Relaxed structures: CoAl

In strained CoAl, one Al atom in 16 was replaced by Fe, Zn or Ge. All runs used one cell of 32 atoms, in which the atoms and the lattice normal to the strained plane relaxed.

CoAl (P4/mmm), under -0.5% of biaxial strain in the (001) plane, relaxed in PBE (VASP):
{"group": "P4/mmm", "cell": {"a": 2.837, "c": 2.865}, "sites": [["Al", "1a", 0, 0, 0], ["Co", "1d", 0.5, 0.5, 0.5]]}

Fe substituting for Al in CoAl (P4/mmm), under -0.5% of biaxial strain in the (001) plane, 1 in 16, spin-polarized, relaxed in PBE (VASP):
{"group": "I4/mmm", "cell": {"a": 8.024, "c": 11.482}, "sites": [["Al", "2b", 0, 0, 0.5], ["Al", "4c", 0, 0.5, 0], ["Al", "4d", 0, 0.5, 0.25], ["Al", "4e", 0, 0, 0.2496], ["Al", "8f", 0.25, 0.25, 0.25], ["Al", "8h", 0.2493, 0.2493, 0], ["Co", "16n", 0, 0.2487, 0.1244], ["Co", "16n", 0, 0.2501, 0.375], ["Fe", "2a", 0, 0, 0]]}

Zn substituting for Al in CoAl (P4/mmm), under -0.5% of biaxial strain in the (001) plane, 1 in 16, relaxed in PBE (VASP):
{"group": "I4/mmm", "cell": {"a": 8.024, "c": 11.461}, "sites": [["Al", "2b", 0, 0, 0.5], ["Al", "4c", 0, 0.5, 0], ["Al", "4d", 0, 0.5, 0.25], ["Al", "4e", 0, 0, 0.2494], ["Al", "8f", 0.25, 0.25, 0.25], ["Al", "8h", 0.2492, 0.2492, 0], ["Co", "16n", 0, 0.2497, 0.3752], ["Co", "16n", 0, 0.2517, 0.126], ["Zn", "2a", 0, 0, 0]]}

Ge substituting for Al in CoAl (P4/mmm), under -0.5% of biaxial strain in the (001) plane, 1 in 16, spin-polarized, relaxed in PBE (VASP):
{"group": "I4/mmm", "cell": {"a": 8.024, "c": 11.502}, "sites": [["Al", "2b", 0, 0, 0.5], ["Al", "4c", 0, 0.5, 0], ["Al", "4d", 0, 0.5, 0.25], ["Al", "4e", 0, 0, 0.2528], ["Al", "8f", 0.25, 0.25, 0.25], ["Al", "8h", 0.2474, 0.2474, 0.5], ["Co", "16n", 0, 0.2477, 0.1239], ["Co", "16n", 0, 0.2506, 0.3748], ["Ge", "2a", 0, 0, 0]]}
